Computed properties of Hg2InAlF4 (P1)

This crystal was derived from Hg2InAlCl4 (P1) by replacing Cl by F.

The geometry is from PBEsol (our DFT code, 420 eV cutoff). Single-point runs followed with the hybrid HSE06 (VASP), mTASK (VASP) and AM05 (VASP).

Computing times, on virtual CPUs of a shared AMD EPYC server
Method | k-points | One run
PBEsol (our DFT code) | 5×4×4 | 58 s on 1 CPU
AM05 (VASP) | 5×4×4 | not given
mTASK (VASP) | 5×4×4 | not given
HISS (our DFT code) | 3×2×2 | 51 s on 1 CPU
HSE06 (VASP) | 3×2×2 | not given
One run is the wall time to compute the 8-atom cell from scratch, at fixed geometry with those k-points, plus any analysis of its bands, orbitals and charges, which differs between methods.

The cell's proportions changed by 22% as it relaxed. Relaxed with PBEsol (VASP) in place of PBEsol (our DFT code), this cell has proportions that differ by 7%, so its geometry is uncertain. Spin-orbit coupling is left out of the properties listed below, though the crystal holds Hg. mTASK is a more strongly nonlocal form of the meta-GGA TASK, made for the gaps of low-dimensional materials.

Triclinic, P1 (No. 1), with a = 5.129 Å, b = 5.625 Å, c = 6.877 Å, α = 67.1°, β = 89.3°, γ = 86.6°
Al (0.644, 0.338, 0.341)
F (0.588, 0.039, 0.351), (0.508, 0.577, 0.126), (0.972, 0.365, 0.347), (0.504, 0.393, 0.545)
In (0.180, 0.789, 0.347)
Hg (0.973, 0.156, 0.905), (0.012, 0.707, 0.793)

At 0 K, PBEsol finds a vibration that is very soft or unstable.

Property | Method and value
Band gap (eV) | PBEsol gives 0.30, HSE06 gives 0.45, mTASK gives 1.23, AM05 gives 0.39
Formation energy (eV/atom) | PBEsol gives −2.019
Volume per atom (Å³) | PBEsol gives 22.80
Bulk modulus (GPa) | PBEsol gives 8
Harmonic-mean electron mass (m_e) | PBEsol gives 0.488
Harmonic-mean hole mass (m_e) | PBEsol gives 0.15
Shear modulus (GPa) | PBEsol gives 3
Debye temperature from elasticity (K) | PBEsol gives 80
Highest TO phonon at Γ (cm⁻¹) | PBEsol gives 755

In PBEsol the gap is indirect; the valence edge is mainly Hg s; the conduction edge is mainly In p and Hg p. In VASP, PBEsol gives a volume per atom of 22.03 Å³ and a harmonic-mean electron mass of 0.572 m_e. r2SCAN in our DFT code has no result, as its relaxation didn't settle in 14 steps. The machine-learned potential PET-MAD-S 1.6 has no result, as it relaxes the parent to another structure.